Computed properties of VMoC (P3m1)

This crystal was modelled from HfMoC (P3m1; itself made from Ta2C by substitution) by replacing Hf by V.

Structure relaxed by PBEsol in a DFT program. Relaxed separately: the machine-learned potential PET-OMat-S.

Computing times, on virtual CPUs of a shared Intel Xeon (Granite Rapids) server
Method | k-points | One run
PBEsol | 13×13×7 | 21 s on 1 CPU
r2SCAN | 13×13×7 | 16 s on 1 CPU
PET-OMat-S | n/a | under 1 s on 1 CPU
One run is the wall time to compute the 3-atom cell from scratch, at fixed geometry with those k-points, plus any analysis of its bands, orbitals and charges, which differs between methods.

PBEsol: This metal's phonons change too much with the k-mesh or smearing to give. The formation energy's elemental references include diamond-cubic C. The plasma energy is the unscreened one, from the bands' slopes on the Fermi surface, which was sampled on a fine grid of its own, and not on the k-mesh. It is not the plasmon's energy, which is shifted by transitions between bands. Among metals that have been measured, Drude fits to optical data mostly come within 10% of such values for simple and noble metals. They are up to about 40% lower for transition metals and their compounds, and lower still for strongly correlated ones. The mean over directions is a root mean square. The resistivity is only the part that phonons cause in a perfect, ordered crystal, by the Boltzmann equation with harmonic phonons and no thermal expansion. In tests, half of 39 compounds measured 1.2 to 2 times PBEsol's, in part from their defects. A third measured more, carbides often several times as much, and a few somewhat less. The mean over directions is the inverse of the mean conductivity, and is near a polycrystal's value.

{"space_group": "P3m1 (No. 156)", "abc_angstrom": [2.954, 2.954, 4.534], "angles": [90, 90, 120], "sites": [["C", "1a", 0, 0, 0.9887], ["Mo", "1b", 0.3333, 0.6667, 0.2568], ["V", "1c", 0.6667, 0.3333, 0.7544]]}

Method | Formation energy (eV/atom) | Volume per atom (Å³) | Resistivity from phonons at 300 K (mean over directions), in μΩ cm | Drude plasma energy (mean over directions), in eV
PBEsol | −0.378 | 11.42 | 11.1 | 5.14
PET-OMat-S | −0.352 | 11.77 | n/a | n/a

It has no band gap in PBEsol, and the states at the Fermi level are mainly V d and Mo d.

At 0 K, PBEsol finds no imaginary vibration in a supercell of 54 atoms.